Computed properties of Cs3KAg2SbBi (Pm)

Cs3KAg2SbBi was built from K4Ag2SbBi (Amm2; itself made from K2AgBi by substitution) by replacing 75% of the K by Cs in an ordered pattern.

GPAW relaxed the cell in PBE, with GPAW's PBE PAW data sets, plane waves to 550 eV, Gaussian smearing of 0.02 eV. That geometry also served for the hybrid HSE06 (VASP). A copy was also relaxed with the machine-learned potential PET-MAD-S 1.6.

Computing times, on virtual CPUs of a shared server
Method | k-points | One run
PBE (GPAW) | 4×4×4 | 2.5 min on 6 CPUs
r2SCAN+rVV10 (VASP) | 4×4×4 | not given
HSE06 (VASP) | 2×2×2 | not given
PET-MAD-S 1.6 | n/a | under 1 s on 1 CPU
One run is the wall time to compute the 8-atom cell from scratch, at fixed geometry with those k-points, plus any analysis of its bands, orbitals and charges, which differs between methods.

Spin-orbit coupling is left out of the properties listed below, though the crystal holds Bi.

The crystal is monoclinic (Pm). Its primitive cell in extended XYZ format, in Å:
8
Lattice="6.8619 0 0 0 5.646 4.0952 0 -5.9613 4.5136" pbc="T T T"
K 3.431 -2.013 7.228
Cs 0 -4.151 5.799
Cs 3.431 -3.818 3.095
Cs 0 3.465 5.391
Ag 1.632 -0.232 4.348
Ag 5.229 -0.232 4.348
Sb 0 -0.362 6.514
Bi 3.431 0.121 2.225

At 0 K, PET-MAD-S 1.6 finds no imaginary vibration in a supercell of 64 atoms. Its PBE energy of mixing from K4Ag2SbBi and Cs4Ag2SbBi in the Amm2 structure is +8 meV/atom.

Property | Method and value
Band gap (eV) | PBE gives 0.91, HSE06 gives 1.44
Formation energy (eV/atom) | PBE gives −0.369, PET-MAD-S 1.6 gives −0.461
Volume per atom (Å³) | PBE gives 42.80, PET-MAD-S 1.6 gives 41.05
Bulk modulus (GPa) | PET-MAD-S 1.6 gives 15
Harmonic-mean electron mass (m_e) | PBE gives 0.218
Harmonic-mean hole mass (m_e) | PBE gives 1.80

In PBE the gap is direct.